Relaxed structures: RbPbIrH6

In RbPbIrH6, every Rb atom was replaced by Na or Cs. Each began in the structure of RbPbIrH6, and the atoms and the lattice relaxed within its symmetry.

RbPbIrH6 (P3m1), relaxed in LDA (our DFT code):
{"group": "P3m1", "cell": {"a": 5.003, "c": 5.398}, "sites": [["H", "3d", 0.0339, 0.517, 0.1744], ["H", "3d", 0.1702, 0.3403, 0.5316], ["Ir", "1b", "1/3", "2/3", 0.3695], ["Pb", "1c", "2/3", "1/3", 0.5261], ["Rb", "1a", 0, 0, 0.9759]]}

RbPbIrH6 (P3m1), relaxed in optB88-vdW (SIESTA):
{"group": "P3m1", "cell": {"a": 5.207, "c": 5.478}, "sites": [["H", "3d", 0.0415, 0.5208, 0.1733], ["H", "3d", 0.1778, 0.3557, 0.5358], ["Ir", "1b", "1/3", "2/3", 0.3682], ["Pb", "1c", "2/3", "1/3", 0.5138], ["Rb", "1a", 0, 0, 0.98]]}

NaPbIrH6 (P3m1), relaxed in LDA (our DFT code):
{"group": "P3m1", "cell": {"a": 4.841, "c": 4.73}, "sites": [["H", "3d", 0.0284, 0.5142, 0.116], ["H", "3d", 0.1651, 0.3301, 0.5307], ["Ir", "1b", "1/3", "2/3", 0.3403], ["Na", "1a", 0, 0, 0.1062], ["Pb", "1c", "2/3", "1/3", 0.6029]]}

NaPbIrH6 (P3m1), relaxed in optB88-vdW (SIESTA):
{"group": "P3m1", "cell": {"a": 4.993, "c": 4.813}, "sites": [["H", "3d", 0.0333, 0.5166, 0.1143], ["H", "3d", 0.171, 0.3421, 0.5309], ["Ir", "1b", "1/3", "2/3", 0.3351], ["Na", "1a", 0, 0, 0.1147], ["Pb", "1c", "2/3", "1/3", 0.6038]]}

CsPbIrH6 (P3m1), relaxed in LDA (our DFT code):
{"group": "P3m1", "cell": {"a": 5.016, "c": 5.871}, "sites": [["Cs", "1a", 0, 0, 0.955], ["H", "3d", 0.0331, 0.5166, 0.1937], ["H", "3d", 0.1721, 0.3441, 0.5242], ["Ir", "1b", "1/3", "2/3", 0.3729], ["Pb", "1c", "2/3", "1/3", 0.5079]]}

CsPbIrH6 (P3m1), relaxed in optB88-vdW (SIESTA):
{"group": "P3m1", "cell": {"a": 5.225, "c": 5.929}, "sites": [["Cs", "1a", 0, 0, 0.9618], ["H", "3d", 0.0407, 0.5203, 0.1921], ["H", "3d", 0.1792, 0.3585, 0.5271], ["Ir", "1b", "1/3", "2/3", 0.3717], ["Pb", "1c", "2/3", "1/3", 0.4983]]}

CsPbIrH6 (P3m1), held on the lattice of RbPbIrH6, relaxed in r2SCAN (our DFT code):
{"group": "P3m1", "cell": {"a": 5.137, "c": 5.652}, "sites": [["Cs", "1a", 0, 0, 0.9561], ["H", "3d", 0.0347, 0.5173, 0.1893], ["H", "3d", 0.1779, 0.3557, 0.5301], ["Ir", "1b", "1/3", "2/3", 0.3715], ["Pb", "1c", "2/3", "1/3", 0.5037]]}

CsPbIrH6 (P3m1), held on the lattice of RbPbIrH6, relaxed in PBEsol (VASP):
{"group": "P3m1", "cell": {"a": 5.069, "c": 5.603}, "sites": [["Cs", "1a", 0, 0, 0.9592], ["H", "3d", 0.0337, 0.5169, 0.1851], ["H", "3d", 0.1731, 0.3462, 0.5301], ["Ir", "1b", "1/3", "2/3", 0.3719], ["Pb", "1c", "2/3", "1/3", 0.5128]]}

CsPbIrH6 (P3m1), held on the lattice of RbPbIrH6, relaxed in LDA (our DFT code):
{"group": "P3m1", "cell": {"a": 5.0, "c": 5.405}, "sites": [["Cs", "1a", 0, 0, 0.9604], ["H", "3d", 0.0312, 0.5156, 0.1796], ["H", "3d", 0.1704, 0.3407, 0.5317], ["Ir", "1b", "1/3", "2/3", 0.3714], ["Pb", "1c", "2/3", "1/3", 0.5238]]}

CsPbIrH6 (P3m1), held on the lattice of RbPbIrH6, relaxed in optB88-vdW (SIESTA):
{"group": "P3m1", "cell": {"a": 5.207, "c": 5.479}, "sites": [["Cs", "1a", 0, 0, 0.9648], ["H", "3d", 0.0394, 0.5197, 0.1783], ["H", "3d", 0.178, 0.3561, 0.5357], ["Ir", "1b", "1/3", "2/3", 0.3704], ["Pb", "1c", "2/3", "1/3", 0.5122]]}
